Relaxed structures: Fe3W

In Fe3W, a fraction x of the Fe atoms was replaced by Ni. Every composition used one cell of 8 atoms with 6 of these sites, and the atoms and the lattice relaxed.

Fe3W (Pm-3m), spin-polarized, relaxed in PBEsol (VASP):
{"group": "Pm-3m", "cell": {"a": 3.57}, "sites": [["Fe", "3c", 0, 0.5, 0.5], ["W", "1a", 0, 0, 0]]}

FeNi2W (P4/mmm), relaxed in PBEsol (VASP):
{"group": "P4/mmm", "cell": {"a": 3.49, "c": 3.749}, "sites": [["Fe", "1c", 0.5, 0.5, 0], ["Ni", "2e", 0, 0.5, 0.5], ["W", "1a", 0, 0, 0]]}

FeNi5W2 (I4/mmm), relaxed in r2SCAN (our DFT code):
{"group": "I4/mmm", "cell": {"a": 4.997, "c": 7.441}, "sites": [["Fe", "2a", 0, 0, 0], ["Ni", "2b", 0, 0, 0.5], ["Ni", "8f", 0.25, 0.25, 0.25], ["W", "4c", 0, 0.5, 0]]}

Ni3W (Pm-3m), spin-polarized, relaxed in PBEsol (VASP):
{"group": "Pm-3m", "cell": {"a": 3.6}, "sites": [["Ni", "3c", 0, 0.5, 0.5], ["W", "1a", 0, 0, 0]]}
